AgCu2Co2 (R3m)

AgCu2Co2 was built from AgCu2Al2 (R3m; itself made from Cu by substitution) by replacing Al by Co.

Method
VASP relaxed the cell in PBE, with PBE PAW potentials (Co, Cu, Ag), a 500 eV cutoff, Gaussian smearing of 0.1 eV. That geometry also served for r2SCAN (VASP). A copy was also relaxed with the machine-learned potential PET-OMat-S.

Computing times, on virtual CPUs of a shared server
Method | k-points | One run
PBE (VASP) | 15×15×15 | 4 min on 8 CPUs
r2SCAN (VASP) | 15×15×15 | 9.7 min on 16 CPUs
PET-OMat-S | n/a | 1.2 s on 1 CPU
One run is the wall time to compute the 5-atom cell from scratch, at fixed geometry with those k-points, plus any analysis of its bands, orbitals and charges, which differs between methods.

The plasma energy is the unscreened one, from the bands' slopes on the Fermi surface, which was sampled on a fine grid of its own, and not on the k-mesh. It is not the plasmon's energy, which is shifted by transitions between bands. Among metals that have been measured, Drude fits to optical data mostly come within 10% of such values for simple and noble metals. They are up to about 40% lower for transition metals and their compounds, and lower still for strongly correlated ones. The mean over directions is a root mean square. The spins were started parallel, and another order may lie lower.

Properties
Formation energy (eV/atom): PBE gives 0.256, PET-OMat-S gives 0.254
Spin moment per atom (μB): PBE gives 0.67, r2SCAN gives 0.74
Volume per atom (Å³): PBE gives 12.88, PET-OMat-S gives 12.75
Drude plasma energy (mean over directions), in eV: PBE gives 6.41

It has no band gap in PBE, and the states at the Fermi level are mainly Co d.

Stability
At 0 K, PET-OMat-S finds no imaginary vibration in a supercell of 80 atoms. In PBE it is unstable against its elements.

Structure
{"space_group": "R3m (No. 160, hexagonal axes)", "abc_angstrom": [2.618, 2.618, 32.55], "angles": [90, 90, 120], "sites": [["Co", "3a", 0, 0, 0.6016], ["Co", "3a", 0, 0, 0.3946], ["Cu", "3a", 0, 0, 0.9982], ["Cu", "3a", 0, 0, 0.2056], ["Ag", "3a", 0, 0, 0.8]]}